Relaxed structures: SrIr2P2

In SrIr2P2, one Ir atom in 18 (site 1 of 2) was replaced by Fe or Ru. All runs used one cell of 45 atoms, in which the atoms and the lattice relaxed.

Fe substituting for Ir (site 1 of 2) in SrIr2P2 (P32), 1 in 18, spin-polarized, relaxed in r2SCAN:
45
Lattice="-3.368 -5.8439 7.0837 6.7333 -0.0139 7.071 -3.3671 5.8146 7.0599" pbc="T T T"
Ir 0.443 -0.756 2.358
Ir -1.652 -2.863 3.527
P 0.309 -1.991 4.423
Ir -0.867 -0.011 4.723
Sr 2.689 -0.017 4.719
P 0.317 1.969 5.02
Ir -1.66 2.838 5.887
P -1.864 0.704 6.788
P 4.863 0.697 6.777
Ir -2.931 -5.08 7.083
Sr -1.348 -2.331 7.102
Ir 0.44 0.729 7.088
P 1.555 -1.288 7.383
P -1.822 4.556 7.354
Ir -3.438 -0.016 8.26
Ir 3.295 -0.018 8.257
P -1.802 -4.581 9.148
P 1.559 1.243 9.151
Sr 1.995 -3.521 9.427
Sr -1.346 2.324 9.421
Ir 0.426 -0.742 9.492
P 4.871 -0.734 9.724
P -1.881 -0.702 9.791
Ir -1.642 -2.861 10.633
Ir 1.717 2.979 10.596
P 0.303 -1.978 11.533
P 3.682 3.834 11.474
Sr -4.051 -0.022 11.781
Fe -0.821 -0.03 11.785
Sr 2.714 -0.022 11.79
P 0.296 1.929 12.038
P 3.688 -3.876 12.083
Ir 1.73 -3.02 12.972
Ir -1.646 2.81 12.95
P -1.877 0.647 13.775
Ir 0.423 0.693 14.083
Sr 1.995 3.463 14.118
Sr -1.338 -2.377 14.156
P 1.564 -1.294 14.43
Ir -3.439 -0.028 15.3
P 1.536 1.228 16.174
Sr 2.032 -3.527 16.512
Ir 0.433 -0.784 16.487
P -1.875 -0.738 16.784
Ir -0.878 -0.036 18.853

Fe substituting for Ir (site 1 of 2) in SrIr2P2 (P32), 1 in 18, spin-polarized, relaxed in PBEsol:
45
Lattice="-3.3472 -5.8032 7.0402 6.6954 -0.0203 7.024 -3.3483 5.7646 7.0078" pbc="T T T"
Ir 0.437 -0.75 2.338
Ir -1.634 -2.816 3.511
P 0.331 -1.986 4.396
Ir -0.865 -0.018 4.689
Sr 2.672 -0.025 4.683
P 0.334 1.956 4.977
Ir -1.642 2.786 5.849
P 4.827 0.682 6.728
P -1.864 0.669 6.752
Ir -2.913 -5.036 7.038
Ir 0.444 0.726 7.026
Sr -1.336 -2.317 7.06
P 1.538 -1.305 7.323
P -1.821 4.506 7.297
Ir -3.426 -0.038 8.233
Ir 3.255 -0.015 8.195
P -1.785 -4.534 9.096
P 1.537 1.241 9.087
Sr 1.974 -3.502 9.372
Ir 0.431 -0.761 9.404
Sr -1.334 2.298 9.358
P 4.833 -0.721 9.648
P -1.848 -0.65 9.764
Ir 1.702 2.955 10.537
Ir -1.611 -2.813 10.566
P 3.672 3.786 11.401
P 0.31 -1.889 11.483
Sr -4.025 -0.028 11.707
Fe -0.861 -0.037 11.705
Sr 2.698 -0.027 11.707
P 0.298 1.826 11.934
P 3.68 -3.852 12.002
Ir 1.718 -3.012 12.873
Ir -1.625 2.741 12.854
P -1.856 0.582 13.656
Ir 0.421 0.692 14.011
Sr 1.97 3.424 14.009
Sr -1.319 -2.364 14.058
P 1.553 -1.304 14.336
Ir -3.427 -0.036 15.187
P 1.522 1.221 16.072
Sr 2.033 -3.514 16.401
Ir 0.444 -0.802 16.388
P -1.866 -0.737 16.666
Ir -0.881 -0.053 18.727

Ru substituting for Ir (site 1 of 2) in SrIr2P2 (P32), 1 in 18, relaxed in r2SCAN:
45
Lattice="-3.3532 -5.8191 7.1022 6.7289 0 7.1128 -3.363 5.836 7.1114" pbc="T T T"
Ir 0.445 -0.754 2.37
Ir -1.645 -2.852 3.554
P 0.319 -1.985 4.445
Ir -0.86 -0.003 4.739
Sr 2.687 0.003 4.742
P 0.317 1.985 5.039
Ir -1.647 2.866 5.926
P -1.859 0.724 6.807
P 4.865 0.721 6.808
Ir -2.918 -5.061 7.105
Sr -1.341 -2.314 7.117
Ir 0.443 0.757 7.107
P 1.572 -1.258 7.408
P -1.805 4.576 7.413
Ir -3.429 0.014 8.283
Ir 3.306 0.011 8.298
P -1.79 -4.558 9.176
P 1.558 1.263 9.187
Sr 2.011 -3.496 9.479
Ir 0.44 -0.758 9.473
Sr -1.337 2.338 9.48
P -1.865 -0.689 9.791
P 4.87 -0.713 9.778
Ir -1.632 -2.839 10.657
Ir 1.722 2.982 10.67
P 0.313 -1.939 11.565
P 3.68 3.855 11.554
Sr -4.033 0.018 11.847
Ru -0.893 0.008 11.843
Sr 2.696 0.009 11.845
P 3.687 -3.849 12.149
P 0.313 1.949 12.135
Ir 1.731 -2.96 13.033
Ir -1.635 2.858 13.038
P -1.861 0.704 13.897
Sr -1.336 -2.317 14.214
Ir 0.44 0.776 14.219
Sr 2.011 3.51 14.216
P 1.555 -1.243 14.512
Ir -3.419 0.013 15.406
P 1.563 1.276 16.286
Sr 2.039 -3.483 16.582
Ir 0.452 -0.744 16.588
P -1.856 -0.702 16.885
Ir -0.862 0.007 18.958

Ru substituting for Ir (site 1 of 2) in SrIr2P2 (P32), 1 in 18, relaxed in PBEsol:
45
Lattice="-3.3411 -5.7907 7.0538 6.694 -0.0008 7.0587 -3.3471 5.7993 7.0581" pbc="T T T"
Ir 0.446 -0.754 2.353
Ir -1.627 -2.815 3.53
P 0.336 -1.976 4.415
Ir -0.86 -0.006 4.704
Sr 2.672 -0.001 4.707
P 0.334 1.97 4.997
Ir -1.626 2.824 5.882
P -1.86 0.7 6.762
P 4.83 0.697 6.763
Ir -2.907 -5.032 7.058
Sr -1.334 -2.304 7.064
Ir 0.441 0.753 7.055
P 1.548 -1.271 7.351
P -1.81 4.533 7.352
Ir -3.441 0.008 8.225
Ir 3.261 0.007 8.238
P -1.797 -4.519 9.116
P 1.535 1.266 9.124
Sr 1.998 -3.481 9.411
Ir 0.436 -0.761 9.405
Sr -1.33 2.32 9.409
P -1.868 -0.668 9.719
P 4.837 -0.693 9.701
Ir -1.616 -2.802 10.582
Ir 1.725 2.983 10.589
P 0.326 -1.927 11.488
P 3.681 3.833 11.471
Sr -4.018 0.013 11.762
Ru -0.897 0.003 11.757
Sr 2.68 0.002 11.758
P 0.327 1.93 12.036
P 3.682 -3.831 12.056
Ir 1.726 -2.972 12.937
Ir -1.616 2.811 12.941
P -1.867 0.674 13.798
Sr -1.333 -2.31 14.111
Ir 0.434 0.77 14.113
Sr 1.999 3.485 14.108
P 1.529 -1.257 14.399
Ir -3.433 0.005 15.296
P 1.536 1.279 16.169
Sr 2.024 -3.471 16.462
Ir 0.447 -0.751 16.466
P -1.859 -0.687 16.759
Ir -0.868 0 18.82
